Relaxed structures: Hf3Zr3Al6C10

Biaxial strain was applied to Hf3Zr3Al6C10 in the (11-20) plane. Positive strain is tensile. The atoms and the rest of the lattice relaxed, so that the only stress is the imposed one.

Hf3Zr3Al6C10 (P3m1), +1.5% biaxial strain in the (11-20) plane, relaxed in r2SCAN (VASP):
{"group": "Cm", "cell": {"a": 5.856, "b": 3.309, "c": 27.894, "beta": 90.0}, "sites": [["Al", "2a", 0.001, 0, 0.3228], ["Al", "2a", 0.0012, 0, 0.1762], ["Al", "2a", 0.1637, 0.5, 0.7501], ["Al", "2a", 0.1699, 0.5, 0.2507], ["Al", "2a", 0.3324, 0, 0.8235], ["Al", "2a", 0.3326, 0, 0.677], ["C", "2a", 0.0002, 0, 0.2493], ["C", "2a", 0.0004, 0, 0.4509], ["C", "2a", 0.1646, 0.5, 0.8489], ["C", "2a", 0.1647, 0.5, 0.6517], ["C", "2a", 0.1688, 0.5, 0.1499], ["C", "2a", 0.1689, 0.5, 0.3474], ["C", "2a", 0.3327, 0, 0.9523], ["C", "2a", 0.3332, 0, 0.5485], ["C", "2a", 0.3333, 0, 0.7503], ["C", "2a", 0.5, 0.5, 0.0502], ["Hf", "2a", 0.1662, 0.5, 0.0006], ["Hf", "2a", 0.1668, 0.5, 0.4998], ["Hf", "2a", 0.332, 0, 0.0943], ["Zr", "2a", 0.0006, 0, 0.9061], ["Zr", "2a", 0.0011, 0, 0.5943], ["Zr", "2a", 0.3325, 0, 0.4053]]}

Hf3Zr3Al6C10 (P3m1), +1.5% biaxial strain in the (11-20) plane, relaxed in PBE (VASP):
{"group": "Cm", "cell": {"a": 5.876, "b": 3.319, "c": 27.995, "beta": 90.0}, "sites": [["Al", "2a", 0.0006, 0, 0.3234], ["Al", "2a", 0.0008, 0, 0.1758], ["Al", "2a", 0.1639, 0.5, 0.7501], ["Al", "2a", 0.1696, 0.5, 0.2506], ["Al", "2a", 0.3327, 0, 0.824], ["Al", "2a", 0.3329, 0, 0.6764], ["C", "2a", 0.0003, 0, 0.4511], ["C", "2a", 0.1649, 0.5, 0.8494], ["C", "2a", 0.165, 0.5, 0.651], ["C", "2a", 0.1685, 0.5, 0.1496], ["C", "2a", 0.1686, 0.5, 0.3482], ["C", "2a", 0.3329, 0, 0.9522], ["C", "2a", 0.3333, 0, 0.5484], ["C", "2a", 0.3336, 0, 0.7502], ["C", "2a", 0.4999, 0.5, 0.0499], ["C", "2a", 0.4999, 0.5, 0.2494], ["Hf", "2a", 0.1662, 0.5, 0.0005], ["Hf", "2a", 0.1668, 0.5, 0.4998], ["Hf", "2a", 0.3318, 0, 0.0941], ["Zr", "2a", 0.0008, 0, 0.9062], ["Zr", "2a", 0.0012, 0, 0.5941], ["Zr", "2a", 0.3323, 0, 0.4056]]}

Hf3Zr3Al6C10 (P3m1), +3% biaxial strain in the (11-20) plane, relaxed in r2SCAN (VASP):
{"group": "Cm", "cell": {"a": 5.942, "b": 3.289, "c": 28.306, "beta": 90.0}, "sites": [["Al", "2a", 0.004, 0, 0.3231], ["Al", "2a", 0.0044, 0, 0.1758], ["Al", "2a", 0.1588, 0.5, 0.7502], ["Al", "2a", 0.175, 0.5, 0.2505], ["Al", "2a", 0.3294, 0, 0.8239], ["Al", "2a", 0.3298, 0, 0.6766], ["C", "2a", 0.0003, 0, 0.0501], ["C", "2a", 0.0013, 0, 0.4511], ["C", "2a", 0.0028, 0, 0.2493], ["C", "2a", 0.1609, 0.5, 0.8493], ["C", "2a", 0.1613, 0.5, 0.6512], ["C", "2a", 0.1726, 0.5, 0.1495], ["C", "2a", 0.1728, 0.5, 0.3478], ["C", "2a", 0.3311, 0, 0.7503], ["C", "2a", 0.3316, 0, 0.9525], ["C", "2a", 0.3326, 0, 0.5483], ["Hf", "2a", 0.1656, 0.5, 0.0006], ["Hf", "2a", 0.167, 0.5, 0.4998], ["Hf", "2a", 0.3312, 0, 0.0938], ["Zr", "2a", 0.0002, 0, 0.9065], ["Zr", "2a", 0.0013, 0, 0.5939], ["Zr", "2a", 0.3326, 0, 0.4058]]}

Hf3Zr3Al6C10 (P3m1), +3% biaxial strain in the (11-20) plane, relaxed in PBE (VASP):
{"group": "Cm", "cell": {"a": 5.963, "b": 3.299, "c": 28.409, "beta": 90.0}, "sites": [["Al", "2a", 0.0032, 0, 0.3237], ["Al", "2a", 0.0035, 0, 0.1754], ["Al", "2a", 0.1596, 0.5, 0.7502], ["Al", "2a", 0.1742, 0.5, 0.2505], ["Al", "2a", 0.3303, 0, 0.8244], ["Al", "2a", 0.3305, 0, 0.6761], ["C", "2a", 0.0001, 0, 0.0498], ["C", "2a", 0.001, 0, 0.4513], ["C", "2a", 0.0019, 0, 0.2494], ["C", "2a", 0.1616, 0.5, 0.8499], ["C", "2a", 0.1619, 0.5, 0.6505], ["C", "2a", 0.1719, 0.5, 0.1491], ["C", "2a", 0.1721, 0.5, 0.3487], ["C", "2a", 0.3319, 0, 0.7502], ["C", "2a", 0.332, 0, 0.9524], ["C", "2a", 0.3328, 0, 0.5483], ["Hf", "2a", 0.1657, 0.5, 0.0004], ["Hf", "2a", 0.1669, 0.5, 0.4998], ["Hf", "2a", 0.3308, 0, 0.0936], ["Zr", "2a", 0.0009, 0, 0.9067], ["Zr", "2a", 0.0018, 0, 0.5936], ["Zr", "2a", 0.332, 0, 0.4061]]}

Hf3Zr3Al6C10 (P3m1), +4.5% biaxial strain in the (11-20) plane, relaxed in r2SCAN (VASP):
{"group": "Cm", "cell": {"a": 6.029, "b": 3.271, "c": 28.719, "beta": 90.0}, "sites": [["Al", "2a", 0.0087, 0, 0.3235], ["Al", "2a", 0.0092, 0, 0.1752], ["Al", "2a", 0.1533, 0.5, 0.7505], ["Al", "2a", 0.1811, 0.5, 0.2503], ["Al", "2a", 0.325, 0, 0.8245], ["Al", "2a", 0.3255, 0, 0.6763], ["C", "2a", 0.0009, 0, 0.05], ["C", "2a", 0.0026, 0, 0.4513], ["C", "2a", 0.0067, 0, 0.2491], ["C", "2a", 0.1561, 0.5, 0.8498], ["C", "2a", 0.1568, 0.5, 0.6507], ["C", "2a", 0.1777, 0.5, 0.149], ["C", "2a", 0.1779, 0.5, 0.3483], ["C", "2a", 0.3277, 0, 0.7504], ["C", "2a", 0.33, 0, 0.9527], ["C", "2a", 0.3316, 0, 0.5482], ["Hf", "2a", 0.1647, 0.5, 0.0005], ["Hf", "2a", 0.1672, 0.5, 0.4998], ["Hf", "2a", 0.3307, 0, 0.0932], ["Zr", "2a", 0.0011, 0, 0.5934], ["Zr", "2a", 0.3331, 0, 0.4062], ["Zr", "2a", 0.4993, 0.5, 0.9071]]}

Hf3Zr3Al6C10 (P3m1), +4.5% biaxial strain in the (11-20) plane, relaxed in PBE (VASP):
{"group": "Cm", "cell": {"a": 6.049, "b": 3.281, "c": 28.823, "beta": 90.0}, "sites": [["Al", "2a", 0.0079, 0, 0.3242], ["Al", "2a", 0.0084, 0, 0.1749], ["Al", "2a", 0.1536, 0.5, 0.7503], ["Al", "2a", 0.1806, 0.5, 0.2503], ["Al", "2a", 0.3257, 0, 0.8249], ["Al", "2a", 0.3261, 0, 0.6756], ["C", "2a", 0.0007, 0, 0.0496], ["C", "2a", 0.0022, 0, 0.4515], ["C", "2a", 0.006, 0, 0.2493], ["C", "2a", 0.1567, 0.5, 0.8505], ["C", "2a", 0.1572, 0.5, 0.65], ["C", "2a", 0.177, 0.5, 0.1486], ["C", "2a", 0.1773, 0.5, 0.3492], ["C", "2a", 0.3281, 0, 0.7502], ["C", "2a", 0.3305, 0, 0.9526], ["C", "2a", 0.332, 0, 0.5481], ["Hf", "2a", 0.165, 0.5, 0.0004], ["Hf", "2a", 0.1671, 0.5, 0.4998], ["Hf", "2a", 0.3302, 0, 0.093], ["Zr", "2a", 0.0001, 0, 0.9072], ["Zr", "2a", 0.0016, 0, 0.5931], ["Zr", "2a", 0.3326, 0, 0.4066]]}

Hf3Zr3Al6C10 (P3m1), +4.5% biaxial strain in the (11-20) plane, other dimensions held, relaxed in r2SCAN (VASP):
{"group": "Cm", "cell": {"a": 6.029, "b": 3.331, "c": 28.719, "beta": 90.0}, "sites": [["Al", "2a", 0.0074, 0, 0.3236], ["Al", "2a", 0.0078, 0, 0.1751], ["Al", "2a", 0.1562, 0.5, 0.7503], ["Al", "2a", 0.1778, 0.5, 0.2504], ["Al", "2a", 0.3262, 0, 0.8246], ["Al", "2a", 0.3265, 0, 0.6761], ["C", "2a", 0.0009, 0, 0.05], ["C", "2a", 0.0022, 0, 0.4512], ["C", "2a", 0.0058, 0, 0.2492], ["C", "2a", 0.1583, 0.5, 0.85], ["C", "2a", 0.1587, 0.5, 0.6507], ["C", "2a", 0.1754, 0.5, 0.1489], ["C", "2a", 0.1756, 0.5, 0.3483], ["C", "2a", 0.3282, 0, 0.7503], ["C", "2a", 0.3307, 0, 0.9527], ["C", "2a", 0.3319, 0, 0.5481], ["Hf", "2a", 0.1653, 0.5, 0.0005], ["Hf", "2a", 0.1671, 0.5, 0.4997], ["Hf", "2a", 0.3319, 0, 0.0932], ["Zr", "2a", 0.0003, 0, 0.5932], ["Zr", "2a", 0.3337, 0, 0.4064], ["Zr", "2a", 0.499, 0.5, 0.9073]]}

Hf3Zr3Al6C10 (P3m1), +4.5% biaxial strain in the (11-20) plane, other dimensions held, relaxed in PBE (VASP):
{"group": "Cm", "cell": {"a": 6.049, "b": 3.342, "c": 28.823, "beta": 90.0}, "sites": [["Al", "2a", 0.0067, 0, 0.3244], ["Al", "2a", 0.0072, 0, 0.1747], ["Al", "2a", 0.1565, 0.5, 0.7502], ["Al", "2a", 0.1774, 0.5, 0.2505], ["Al", "2a", 0.3267, 0, 0.8251], ["Al", "2a", 0.3271, 0, 0.6754], ["C", "2a", 0.0008, 0, 0.0496], ["C", "2a", 0.0018, 0, 0.4515], ["C", "2a", 0.0053, 0, 0.2494], ["C", "2a", 0.1588, 0.5, 0.8506], ["C", "2a", 0.1591, 0.5, 0.6499], ["C", "2a", 0.1748, 0.5, 0.1484], ["C", "2a", 0.175, 0.5, 0.3493], ["C", "2a", 0.3286, 0, 0.7502], ["C", "2a", 0.3311, 0, 0.9526], ["C", "2a", 0.3321, 0, 0.5481], ["Hf", "2a", 0.1655, 0.5, 0.0004], ["Hf", "2a", 0.167, 0.5, 0.4998], ["Hf", "2a", 0.3316, 0, 0.0929], ["Zr", "2a", 0.0007, 0, 0.5929], ["Zr", "2a", 0.3332, 0, 0.4068], ["Zr", "2a", 0.4996, 0.5, 0.9074]]}
